Relaxed structures: LiErS2

In LiErS2, every Li atom was replaced by Cu or Ag. Each began in the structure of LiErS2, and the atoms and the lattice relaxed within its symmetry.

LiErS2 (R-3m), spin-polarized, relaxed in PBEsol (VASP):
{"group": "R-3m", "cell": {"a": 3.855, "c": 17.92}, "sites": [["Er", "3b", 0, 0, 0.5], ["Li", "3a", 0, 0, 0], ["S", "6c", 0, 0, 0.2505]]}

AgErS2 (R-3m), spin-polarized, unstable to distortion according to a learned potential, relaxed in PBEsol (VASP):
{"group": "R-3m", "cell": {"a": 3.98, "c": 17.39}, "sites": [["Ag", "3a", 0, 0, 0], ["Er", "3b", 0, 0, 0.5], ["S", "6c", 0, 0, 0.2493]]}
